Relaxed structures: NiO8Cl2

Biaxial strain was applied to a sheet of NiO8Cl2 in its plane. Positive strain is tensile. Only the atoms relaxed in the strained cells.

A sheet of NiO8Cl2, spin-polarized, relaxed in PBEsol (GPAW):
11
Lattice="4.7177 0 0 -2.3589 4.0857 0 0 0 19.3192" pbc="T T F"
O 0 2.724 6.499
Cl 0 2.724 7.921
O -0.638 1.49 8.439
O 1.388 2.788 8.439
O -0.749 3.894 8.439
Ni 0 0 9.66
O 3.108 0.192 10.88
O 0.971 1.298 10.88
O 2.997 2.596 10.88
Cl 2.359 1.362 11.398
O 2.359 1.362 12.82

A sheet of NiO8Cl2, -0.5% biaxial strain in its plane, spin-polarized, relaxed in PBEsol (GPAW):
11
Lattice="4.6942 0 0 -2.3471 4.0653 0 0 0 19.3192" pbc="T T F"
O 0 2.71 6.493
Cl 0 2.71 7.914
O -0.644 1.48 8.433
O 1.388 2.767 8.433
O -0.743 3.883 8.433
Ni 0 0 9.66
O 3.09 0.182 10.886
O 0.959 1.298 10.886
O 2.991 2.585 10.886
Cl 2.347 1.355 11.405
O 2.347 1.355 12.826

A sheet of NiO8Cl2, +0.5% biaxial strain in its plane, spin-polarized, relaxed in PBEsol (GPAW):
11
Lattice="4.7414 0 0 -2.3707 4.1062 0 0 0 19.3192" pbc="T T F"
O 0 2.737 6.506
Cl 0 2.737 7.928
O -0.632 1.5 8.445
O 1.388 2.809 8.445
O -0.756 3.904 8.445
Ni 0 0 9.66
O 3.127 0.202 10.874
O 0.983 1.297 10.874
O 3.003 2.607 10.874
Cl 2.371 1.369 11.392
O 2.371 1.369 12.813

A sheet of NiO8Cl2, +1% biaxial strain in its plane, spin-polarized, relaxed in PBEsol (GPAW):
11
Lattice="4.765 0 0 -2.3825 4.1266 0 0 0 19.3192" pbc="T T F"
O 0 2.751 6.512
Cl 0 2.751 7.934
O -0.626 1.509 8.451
O 1.388 2.83 8.451
O -0.763 3.914 8.451
Ni 0 0 9.66
O 3.145 0.213 10.869
O 0.994 1.296 10.869
O 3.008 2.617 10.869
Cl 2.383 1.376 11.385
O 2.383 1.376 12.807
